Relaxed structures: Y3Pd2Al7

The amount of Si in Y3Pd2Al7 was varied, by putting it in place of one Al atom (6-fold site) in cells of 48 and 12 atoms. In each cell the atoms and the lattice relaxed.

Y3Pd2Al7 (R-3m), relaxed in r2SCAN+D3(BJ):
{"group": "R-3m", "cell": {"a": 5.455, "c": 25.849}, "sites": [["Al", "3b", 0, 0, 0.5], ["Al", "18h", 0.0059, 0.503, 0.9207], ["Pd", "6c", 0, 0, 0.3355], ["Y", "3a", 0, 0, 0], ["Y", "6c", 0, 0, 0.1438]]}

Si substituting for Al (6-fold site) in Y3Pd2Al7 (R-3m), 3.57% Si, relaxed in r2SCAN:
{"group": "R-3m", "cell": {"a": 10.961, "c": 25.896}, "sites": [["Al", "9e", 0, 0.5, 0], ["Al", "18h", 0.0818, 0.1636, 0.2462], ["Al", "18h", 0.0847, 0.1693, 0.0877], ["Al", "36i", 0.0038, 0.2525, 0.5797], ["Pd", "6c", 0, 0, 0.1643], ["Pd", "18h", 0.001, 0.5005, 0.164], ["Si", "3a", 0, 0, 0], ["Y", "3b", 0, 0, 0.5], ["Y", "6c", 0, 0, 0.356], ["Y", "9d", 0, 0.5, 0.5], ["Y", "18h", 0.0025, 0.5013, 0.6441]]}

Si substituting for Al (6-fold site) in Y3Pd2Al7 (R-3m), 3.57% Si, relaxed in PBEsol:
{"group": "R-3m", "cell": {"a": 10.907, "c": 25.733}, "sites": [["Al", "9e", 0, 0.5, 0], ["Al", "18h", 0.0817, 0.1634, 0.2463], ["Al", "18h", 0.0847, 0.1694, 0.0874], ["Al", "36i", 0.0039, 0.2525, 0.5798], ["Pd", "6c", 0, 0, 0.1643], ["Pd", "18h", 0.001, 0.5005, 0.164], ["Si", "3a", 0, 0, 0], ["Y", "3b", 0, 0, 0.5], ["Y", "6c", 0, 0, 0.356], ["Y", "9d", 0, 0.5, 0.5], ["Y", "18h", 0.0027, 0.5013, 0.6441]]}

Si substituting for Al (6-fold site) in Y3Pd2Al7 (R-3m), 3.57% Si, relaxed in r2SCAN+D3(BJ):
{"group": "R-3m", "cell": {"a": 10.896, "c": 25.776}, "sites": [["Al", "9e", 0, 0.5, 0], ["Al", "18h", 0.0818, 0.1636, 0.2463], ["Al", "18h", 0.0847, 0.1693, 0.0875], ["Al", "36i", 0.0037, 0.2524, 0.5798], ["Pd", "6c", 0, 0, 0.1644], ["Pd", "18h", 0.001, 0.5005, 0.164], ["Si", "3a", 0, 0, 0], ["Y", "3b", 0, 0, 0.5], ["Y", "6c", 0, 0, 0.356], ["Y", "9d", 0, 0.5, 0.5], ["Y", "18h", 0.0025, 0.5012, 0.6441]]}

Si substituting for Al (6-fold site) in Y3Pd2Al7 (R-3m), 3.57% Si, relaxed in HSE06:
{"group": "R-3m", "cell": {"a": 10.984, "c": 25.863}, "sites": [["Al", "9e", 0, 0.5, 0], ["Al", "18h", 0.0817, 0.1633, 0.246], ["Al", "18h", 0.0848, 0.1696, 0.0877], ["Al", "36i", 0.0042, 0.2529, 0.5796], ["Pd", "6c", 0, 0, 0.1641], ["Pd", "18h", 0.0013, 0.5006, 0.1637], ["Si", "3a", 0, 0, 0], ["Y", "3b", 0, 0, 0.5], ["Y", "6c", 0, 0, 0.3559], ["Y", "9d", 0, 0.5, 0.5], ["Y", "18h", 0.0025, 0.5013, 0.6442]]}

Si substituting for Al (6-fold site) in Y3Pd2Al7 (R-3m), 14.3% Si, relaxed in r2SCAN:
{"group": "R-3m", "cell": {"a": 5.44, "c": 25.844}, "sites": [["Al", "18h", 0.007, 0.5035, 0.9201], ["Pd", "6c", 0, 0, 0.3366], ["Si", "3b", 0, 0, 0.5], ["Y", "3a", 0, 0, 0], ["Y", "6c", 0, 0, 0.1443]]}

Si substituting for Al (6-fold site) in Y3Pd2Al7 (R-3m), 14.3% Si, relaxed in PBEsol:
{"group": "R-3m", "cell": {"a": 5.414, "c": 25.666}, "sites": [["Al", "18h", 0.0071, 0.5036, 0.9198], ["Pd", "6c", 0, 0, 0.3365], ["Si", "3b", 0, 0, 0.5], ["Y", "3a", 0, 0, 0], ["Y", "6c", 0, 0, 0.1444]]}

Si substituting for Al (6-fold site) in Y3Pd2Al7 (R-3m), 14.3% Si, relaxed in r2SCAN+D3(BJ):
{"group": "R-3m", "cell": {"a": 5.408, "c": 25.716}, "sites": [["Al", "18h", 0.0069, 0.5035, 0.9199], ["Pd", "6c", 0, 0, 0.3365], ["Si", "3b", 0, 0, 0.5], ["Y", "3a", 0, 0, 0], ["Y", "6c", 0, 0, 0.1444]]}

Si substituting for Al (6-fold site) in Y3Pd2Al7 (R-3m), 14.3% Si, relaxed in HSE06:
{"group": "R-3m", "cell": {"a": 5.448, "c": 25.813}, "sites": [["Al", "18h", 0.0078, 0.5039, 0.9201], ["Pd", "6c", 0, 0, 0.337], ["Si", "3b", 0, 0, 0.5], ["Y", "3a", 0, 0, 0], ["Y", "6c", 0, 0, 0.1445]]}
